Relaxed structures: Zn2GeSi2O8

The amount of Sb in Zn2GeSi2O8 was varied, by putting it in place of one Si atom in cells of 65, 39 and 26 atoms. In each cell the atoms and the lattice relaxed.

Zn2GeSi2O8 (C2/m), relaxed in r2SCAN:
{"group": "C2/m", "cell": {"a": 12.171, "b": 2.815, "c": 9.29, "beta": 124.97}, "sites": [["Ge", "2a", 0, 0, 0], ["O", "4i", 0.064, 0.5, 0.9346], ["O", "4i", 0.1277, 0, 0.6714], ["O", "4i", 0.1583, 0.5, 0.463], ["O", "4i", 0.1642, 0, 0.2363], ["Si", "4i", 0.2431, 0, 0.6309], ["Zn", "4i", 0.0492, 0.5, 0.7174]]}

Sb substituting for Si in Zn2GeSi2O8 (C2/m), 10% Sb, spin-polarized, relaxed in r2SCAN:
65
Lattice="5.4234 0 -7.652 6.1178 -7.1005 -0.0079 -6.1178 -7.1005 0.0079" pbc="T T T"
Ge 5.406 -11.365 -7.64
Ge -0.621 -7.082 -7.628
Ge 5.406 -5.677 -7.64
Ge 5.497 -2.859 -7.636
O 4.242 -9.947 -7.178
O 4.242 -7.094 -7.178
O 4.372 -1.42 -7.175
O 4.329 -12.794 -7.119
O 4.329 -4.247 -7.119
O 6.196 -11.395 -5.873
O 6.196 -5.646 -5.873
O 6.074 -8.521 -5.849
O 0.116 -7.123 -5.838
O 6.234 -2.818 -5.846
Zn 3.264 -9.951 -5.556
Zn 3.264 -7.09 -5.556
Zn 3.249 -1.42 -5.618
Zn 3.285 -12.79 -5.493
Zn 3.285 -4.252 -5.493
O 8.185 -7.106 -5.207
O 2.067 -2.834 -5.199
O 2.105 -11.361 -5.144
O 2.105 -5.681 -5.144
O 2.156 -8.521 -4.968
Si 6.563 -9.954 -4.865
Si 6.563 -7.087 -4.865
Si 0.488 -8.521 -4.782
Si 0.487 -5.68 -4.827
Si 6.605 -4.261 -4.835
O 4.873 -10.189 -4.222
O 4.873 -6.852 -4.222
O -1.256 -8.521 -4.129
O -1.251 -5.738 -4.126
O 4.866 -4.202 -4.134
O 6.721 -8.521 -3.632
O 6.74 -5.607 -3.56
O 0.622 -4.334 -3.552
O 0.586 -9.927 -3.534
O 0.586 -7.114 -3.534
Si -1.154 -9.919 -2.852
Si -1.154 -7.122 -2.852
Si 4.995 -5.591 -2.88
Si -1.122 -4.35 -2.872
Sb 4.687 -8.521 -2.745
O 3.355 -11.343 -2.562
O -2.783 -7.103 -2.554
O 3.355 -5.698 -2.562
O 3.335 -2.838 -2.562
Zn 2.115 -1.42 -2.257
Zn 2.169 -12.776 -2.144
Zn 2.034 -10.034 -2.121
Zn 2.034 -7.007 -2.121
Zn 2.169 -4.265 -2.144
O -0.744 -11.324 -1.825
O -0.744 -8.521 -1.827
O 5.448 -6.926 -1.783
O -0.744 -5.717 -1.825
O -0.669 -3.015 -1.775
O 3.071 -8.521 -1.645
O 1.148 -1.42 -0.564
O 1.169 -12.753 -0.491
O 1.067 -9.958 -0.458
O 1.067 -7.083 -0.458
O 1.169 -4.288 -0.491
Ge -0.046 -8.521 -0.006

Sb substituting for Si in Zn2GeSi2O8 (C2/m), 10% Sb, spin-polarized, relaxed in PBEsol:
65
Lattice="5.4072 0 -7.6616 6.1216 -7.1236 0.0076 -6.1216 -7.1236 -0.0076" pbc="T T T"
Ge -0.643 -7.104 -7.652
Ge 5.391 -11.401 -7.647
Ge 5.391 -5.696 -7.647
Ge 5.479 -2.869 -7.645
O 4.221 -9.978 -7.185
O 4.221 -7.118 -7.185
O 4.345 -1.425 -7.184
O 4.31 -12.834 -7.12
O 4.31 -4.263 -7.12
O 6.192 -11.429 -5.873
O 6.073 -8.548 -5.85
O 0.11 -7.149 -5.856
O 6.192 -5.667 -5.873
O 6.232 -2.824 -5.848
Zn 3.263 -9.983 -5.551
Zn 3.263 -7.114 -5.551
Zn 3.256 -1.425 -5.6
Zn 3.281 -12.828 -5.489
Zn 3.281 -4.269 -5.489
O 2.103 -11.396 -5.155
O 8.193 -7.128 -5.207
O 2.103 -5.7 -5.155
O 2.072 -2.845 -5.215
O 2.162 -8.548 -4.961
Si 6.564 -9.985 -4.862
Si 6.564 -7.112 -4.862
Si 0.483 -8.548 -4.796
Si 0.476 -5.698 -4.843
Si 6.598 -4.275 -4.836
O 4.858 -10.213 -4.22
O 4.858 -6.884 -4.22
O -1.271 -8.548 -4.144
O -1.266 -5.755 -4.142
O 4.855 -4.218 -4.134
O 6.733 -8.548 -3.634
O 6.734 -5.632 -3.558
O 0.613 -4.341 -3.565
O 0.577 -9.962 -3.546
O 0.577 -7.135 -3.546
Si -1.168 -9.951 -2.861
Si -1.168 -7.145 -2.861
Si 4.985 -5.608 -2.872
Si -1.137 -4.365 -2.88
Sb 4.687 -8.548 -2.738
O 3.336 -11.383 -2.565
O -2.805 -7.124 -2.57
O 3.336 -5.714 -2.565
O 3.317 -2.849 -2.562
Zn 2.107 -1.425 -2.263
Zn 2.15 -12.817 -2.157
Zn 2.15 -4.28 -2.157
Zn 2.019 -10.071 -2.139
Zn 2.019 -7.026 -2.139
O -0.756 -11.358 -1.833
O -0.756 -8.548 -1.835
O 5.443 -6.933 -1.769
O -0.756 -5.738 -1.833
O -0.679 -3.04 -1.777
O 3.039 -8.548 -1.675
O 1.146 -1.425 -0.572
O 1.176 -12.793 -0.491
O 1.074 -9.991 -0.462
O 1.074 -7.106 -0.462
O 1.176 -4.303 -0.491
Ge -0.043 -8.548 -0.004

Sb substituting for Si in Zn2GeSi2O8 (C2/m), 16.7% Sb, spin-polarized, relaxed in r2SCAN:
39
Lattice="-6.1267 4.2911 0.0375 6.1267 4.2911 -0.0375 -0.6582 -4.2911 -7.668" pbc="T T T"
Ge -0.673 -1.43 -7.658
Ge -6.75 0.008 -7.604
Ge -0.623 1.422 -7.641
O -1.795 -2.87 -7.166
O -1.795 0.009 -7.166
O -1.744 2.861 -7.176
O 0.174 1.486 -5.887
O 0.174 4.235 -5.887
O -0.002 -1.43 -5.849
Zn -2.845 0.035 -5.583
Zn 3.282 1.396 -5.62
Zn -2.822 2.861 -5.567
O 2.101 -0.019 -5.225
O -4.026 1.45 -5.187
O 2.23 2.861 -5.029
Si 0.484 0.008 -4.868
Si -5.642 1.423 -4.831
Si 0.566 2.861 -4.82
O -1.218 0.253 -4.253
O -1.218 5.469 -4.253
O -1.221 2.861 -4.132
O 0.656 1.466 -3.568
O -5.492 2.861 -3.597
O 0.656 4.256 -3.568
Si -1.121 1.495 -2.898
Si -1.121 4.227 -2.898
Sb 4.713 2.861 -2.815
O -2.768 1.413 -2.58
O -2.768 4.308 -2.58
Zn -3.958 2.861 -2.21
Zn 2.057 1.336 -2.116
Zn 2.057 4.386 -2.116
O -0.679 0.168 -1.8
O -0.719 2.861 -1.838
O -0.679 5.554 -1.8
O 3.102 2.861 -1.711
O 1.107 7.152 -0.598
O 1.123 1.426 -0.428
O 1.123 4.295 -0.428

Sb substituting for Si in Zn2GeSi2O8 (C2/m), 16.7% Sb, spin-polarized, relaxed in PBEsol:
39
Lattice="-6.1296 4.3058 0.0207 6.1296 4.3058 -0.0207 -0.6796 -4.3058 -7.696" pbc="T T T"
Ge -0.688 -1.435 -7.685
Ge -0.646 1.426 -7.667
Ge -6.776 0.009 -7.646
O -1.818 -2.877 -7.188
O -1.818 0.006 -7.188
O -1.776 2.871 -7.201
O -0.01 -1.435 -5.867
O 0.165 1.491 -5.905
O 0.165 4.25 -5.905
Zn -2.853 0.031 -5.598
Zn 3.277 1.404 -5.619
Zn -2.826 2.871 -5.572
O 2.102 -0.017 -5.244
O -4.028 1.452 -5.224
O 2.231 2.871 -5.022
Si 0.478 0.007 -4.884
Si -5.651 1.429 -4.864
Si 0.553 2.871 -4.835
O -1.239 0.243 -4.267
O -1.239 5.498 -4.267
O -1.236 2.871 -4.151
O 0.643 1.464 -3.583
O -5.487 2.871 -3.632
O 0.643 4.277 -3.583
Si -1.135 1.499 -2.906
Si -1.135 4.242 -2.906
Sb 4.714 2.871 -2.808
O -2.79 1.42 -2.598
O -2.79 4.321 -2.598
Zn -3.974 2.871 -2.232
Zn 2.039 1.337 -2.135
Zn 2.039 4.404 -2.135
O -0.687 0.181 -1.801
O -0.73 2.871 -1.849
O -0.687 5.56 -1.801
O 3.071 2.871 -1.743
O 1.104 7.176 -0.604
O 1.134 1.43 -0.429
O 1.134 4.311 -0.429

Sb substituting for Si in Zn2GeSi2O8 (C2/m), 25% Sb, relaxed in r2SCAN:
26
Lattice="0.0005 -5.7788 0.003 6.1654 -1.4452 -0.0474 0.6497 -1.4488 7.71" pbc="T T T"
Ge 0.045 -2.91 0.024
Ge 0.029 -5.76 0.06
O 5.061 -2.896 0.435
O 5.056 -5.779 0.495
O 0.851 -5.771 1.784
O 0.748 -2.901 1.812
Zn 3.946 -2.884 1.983
Zn 3.963 -5.806 2.057
O 2.796 -1.46 2.426
O 2.866 -4.336 2.589
Si 1.203 -4.342 2.836
Si 1.182 -1.443 2.815
O 5.627 -5.965 3.406
O 5.6 -2.711 3.384
O 1.338 -2.873 4.039
O 1.338 -5.803 4.105
Si 5.709 -7.229 4.72
Sb 5.413 -4.333 4.875
O 4.044 -7.212 5.033
Zn 2.716 -2.778 5.5
Zn 2.726 -5.889 5.575
O 6.145 -5.937 5.861
O 3.732 -4.322 5.866
O 6.125 -2.732 5.856
O 1.72 -2.863 7.173
O 1.81 -5.808 7.283

Sb substituting for Si in Zn2GeSi2O8 (C2/m), 25% Sb, relaxed in PBEsol:
26
Lattice="0.0009 -5.7995 0.0035 6.1692 -1.4508 -0.0261 0.677 -1.4546 7.7379" pbc="T T T"
Ge 0.046 -2.922 0.026
Ge 0.03 -5.78 0.063
O 5.06 -5.8 0.526
O 5.058 -2.908 0.461
O 0.866 -5.793 1.794
O 0.764 -2.911 1.822
Zn 3.971 -2.895 2.03
Zn 3.982 -5.827 2.095
O 2.818 -1.464 2.439
O 2.891 -4.353 2.614
Si 1.218 -4.357 2.847
Si 1.196 -1.448 2.827
O 5.636 -5.982 3.441
O 5.606 -2.728 3.418
O 1.348 -5.826 4.118
O 1.36 -2.881 4.05
Si 5.722 -7.255 4.761
Sb 5.445 -4.35 4.919
O 4.049 -7.236 5.06
Zn 2.732 -2.784 5.513
Zn 2.731 -5.911 5.586
O 6.166 -5.97 5.907
O 3.731 -4.34 5.864
O 6.143 -2.732 5.904
O 1.748 -2.873 7.192
O 1.848 -5.831 7.311
